Relaxed structures: InAlP2

In InAlP2, one Al atom in 8 was replaced by Fe or Zn. All runs used one cell of 32 atoms, in which the atoms and the lattice relaxed.

InAlP2 (I-4m2), relaxed in PBE:
{"group": "I-4m2", "cell": {"a": 8.108, "c": 11.448}, "sites": [["Al", "8i", 0, 0.2503, 0.8747], ["In", "8i", 0, 0.2518, 0.3742], ["P", "2a", 0, 0, 0], ["P", "2b", 0, 0, 0.5], ["P", "4f", 0, 0.5, 0.5116], ["P", "8h", 0.2387, 0.2613, 0.75]]}

Fe substituting for Al in InAlP2 (I-4m2), 1 in 8, spin-polarized, relaxed in PBE:
32
Lattice="4.0371 -4.0371 -5.7093 -4.0423 4.0659 -5.7333 8.0764 8.1 -0.0167" pbc="T T T"
P 6.209 8.008 -10.06
In 2.022 2.038 -8.615
Al 6.062 6.098 -8.595
P 8.081 6.088 -7.29
P -0.011 2.035 -7.156
P 4.036 6.095 -7.165
P 4.029 2.041 -7.026
P 4.032 10.185 -6.982
Al 4.032 0.008 -5.73
In -0.025 4.085 -5.72
Al 4.036 4.068 -5.732
In 8.098 4.08 -5.709
In -0.003 8.1 -5.729
Al 4.04 8.121 -5.735
In 8.078 8.098 -5.724
P 2.112 0.095 -4.283
P 5.959 0.098 -4.291
P -2.184 3.952 -4.339
P 2.104 3.966 -4.304
P 5.97 3.966 -4.292
P 2.11 8.2 -4.307
P 5.967 8.202 -4.3
Al -2.01 2.046 -2.868
Al 2.005 2.035 -2.864
Al 6.055 2.029 -2.863
In 2.004 6.083 -2.885
In 6.089 6.089 -2.868
In 10.065 6.068 -2.883
P 4.031 2.025 -1.565
P -0.003 2.029 -1.437
P 4.042 6.074 -1.437
Fe 0.001 0.039 -0.027

Zn substituting for Al in InAlP2 (I-4m2), 1 in 8, relaxed in PBE:
32
Lattice="4.0294 -4.0294 -5.6984 -4.0428 4.0495 -5.7221 8.1365 8.1432 -0.0048" pbc="T T T"
P 6.197 8.042 -10.001
In 2.055 2.031 -8.59
Al 2.037 6.1 -8.571
Al 6.087 6.133 -8.564
P 8.125 6.121 -7.27
P -0.007 2.042 -7.147
P 4.063 6.101 -7.14
P 4.053 2.064 -7
P 4.077 10.162 -7.003
Al 4.041 0.015 -5.728
In -0.002 4.087 -5.681
Al 4.062 4.087 -5.716
In 8.129 4.12 -5.672
In 0.024 8.104 -5.713
Al 4.083 8.136 -5.731
In 8.128 8.134 -5.703
P 2.115 0.106 -4.278
P 5.973 0.116 -4.277
P -2.126 3.951 -4.297
P 2.138 3.979 -4.292
P 5.985 3.984 -4.283
P 2.149 8.221 -4.294
P 6.012 8.234 -4.281
Al -1.993 2.046 -2.856
Al 2.007 2.049 -2.851
In 2.027 6.096 -2.877
In 6.143 6.106 -2.863
In 10.117 6.114 -2.868
P 4.05 2.039 -1.557
P 0.01 2.054 -1.446
P 4.078 6.107 -1.435
Zn 0.013 0.049 -0.025
